Relaxed structures: Pb4CdTe5

In Pb4CdTe5, one Te atom in 20 (next to 2 Cd and 4 Pb) was replaced by Sb or I. All runs used one cell of 40 atoms, in which the atoms and the lattice relaxed.

Pb4CdTe5 (I4/m), relaxed in LDA (CP2K):
{"group": "I4/m", "cell": {"a": 9.896, "c": 6.313}, "sites": [["Cd", "2b", 0, 0, 0.5], ["Pb", "8h", 0.0964, 0.3008, 0], ["Te", "2a", 0, 0, 0], ["Te", "8h", 0.0972, 0.2885, 0.5]]}

Sb substituting for Te (next to 2 Cd and 4 Pb) in Pb4CdTe5 (I4/m), 1 in 20, relaxed in r2SCAN (our DFT code):
{"group": "I4/m", "cell": {"a": 14.346, "c": 12.98}, "sites": [["Cd", "4c", 0, 0.5, 0], ["Cd", "4e", 0, 0, 0.233], ["Pb", "8h", 0.096, 0.196, 0], ["Pb", "8h", 0.0976, 0.1975, 0.5], ["Pb", "16i", 0.1018, 0.698, 0.2506], ["Sb", "2a", 0, 0, 0], ["Te", "2b", 0, 0, 0.5], ["Te", "4d", 0, 0.5, 0.25], ["Te", "8h", 0.0944, 0.6887, 0], ["Te", "8h", 0.0983, 0.6926, 0.5], ["Te", "16i", 0.0956, 0.1924, 0.25]]}

Sb substituting for Te (next to 2 Cd and 4 Pb) in Pb4CdTe5 (I4/m), 1 in 20, relaxed in PBEsol (our DFT code):
{"group": "I4/m", "cell": {"a": 14.147, "c": 12.79}, "sites": [["Cd", "4c", 0, 0.5, 0], ["Cd", "4e", 0, 0, 0.2357], ["Pb", "8h", 0.099, 0.1951, 0], ["Pb", "8h", 0.0993, 0.1979, 0.5], ["Pb", "16i", 0.1028, 0.6979, 0.2507], ["Sb", "2a", 0, 0, 0], ["Te", "2b", 0, 0, 0.5], ["Te", "4d", 0, 0.5, 0.25], ["Te", "8h", 0.0937, 0.6887, 0], ["Te", "8h", 0.0988, 0.6928, 0.5], ["Te", "16i", 0.0955, 0.1922, 0.25]]}

Sb substituting for Te (next to 2 Cd and 4 Pb) in Pb4CdTe5 (I4/m), 1 in 20, relaxed in LDA (CP2K):
{"group": "I4/m", "cell": {"a": 13.99, "c": 12.576}, "sites": [["Cd", "4c", 0, 0.5, 0], ["Cd", "4e", 0, 0, 0.2415], ["Pb", "8h", 0.0989, 0.1942, 0], ["Pb", "8h", 0.0997, 0.1991, 0.5], ["Pb", "16i", 0.1023, 0.6986, 0.2503], ["Sb", "2a", 0, 0, 0], ["Te", "2b", 0, 0, 0.5], ["Te", "4d", 0, 0.5, 0.25], ["Te", "8h", 0.0961, 0.6926, 0], ["Te", "8h", 0.0975, 0.6933, 0.5], ["Te", "16i", 0.0973, 0.1946, 0.2499]]}

I substituting for Te (next to 2 Cd and 4 Pb) in Pb4CdTe5 (I4/m), 1 in 20, relaxed in r2SCAN (our DFT code):
{"group": "I4/m", "cell": {"a": 14.382, "c": 13.051}, "sites": [["Cd", "4c", 0, 0.5, 0], ["Cd", "4e", 0, 0, 0.2678], ["I", "2a", 0, 0, 0], ["Pb", "8h", 0.1044, 0.1985, 0.5], ["Pb", "8h", 0.1068, 0.2069, 0], ["Pb", "16i", 0.0999, 0.6984, 0.2486], ["Te", "2b", 0, 0, 0.5], ["Te", "4d", 0, 0.5, 0.25], ["Te", "8h", 0.0936, 0.6922, 0.5], ["Te", "8h", 0.0944, 0.6917, 0], ["Te", "16i", 0.093, 0.1901, 0.2495]]}

I substituting for Te (next to 2 Cd and 4 Pb) in Pb4CdTe5 (I4/m), 1 in 20, relaxed in PBEsol (our DFT code):
{"group": "I4/m", "cell": {"a": 14.169, "c": 12.873}, "sites": [["Cd", "4c", 0, 0.5, 0], ["Cd", "4e", 0, 0, 0.2675], ["I", "2a", 0, 0, 0], ["Pb", "8h", 0.105, 0.1982, 0.5], ["Pb", "8h", 0.1075, 0.2055, 0], ["Pb", "16i", 0.1023, 0.6979, 0.2489], ["Te", "2b", 0, 0, 0.5], ["Te", "4d", 0, 0.5, 0.25], ["Te", "8h", 0.0921, 0.6911, 0.5], ["Te", "8h", 0.0939, 0.6915, 0], ["Te", "16i", 0.093, 0.19, 0.2494]]}

I substituting for Te (next to 2 Cd and 4 Pb) in Pb4CdTe5 (I4/m), 1 in 20, relaxed in LDA (CP2K):
{"group": "I4/m", "cell": {"a": 14.007, "c": 12.698}, "sites": [["Cd", "4c", 0, 0.5, 0], ["Cd", "4e", 0, 0, 0.2648], ["I", "2a", 0, 0, 0], ["Pb", "8h", 0.105, 0.1978, 0.5], ["Pb", "8h", 0.1076, 0.2059, 0], ["Pb", "16i", 0.1021, 0.6981, 0.2489], ["Te", "2b", 0, 0, 0.5], ["Te", "4d", 0, 0.5, 0.25], ["Te", "8h", 0.094, 0.6927, 0.5], ["Te", "8h", 0.0951, 0.6924, 0], ["Te", "16i", 0.0943, 0.1914, 0.2495]]}
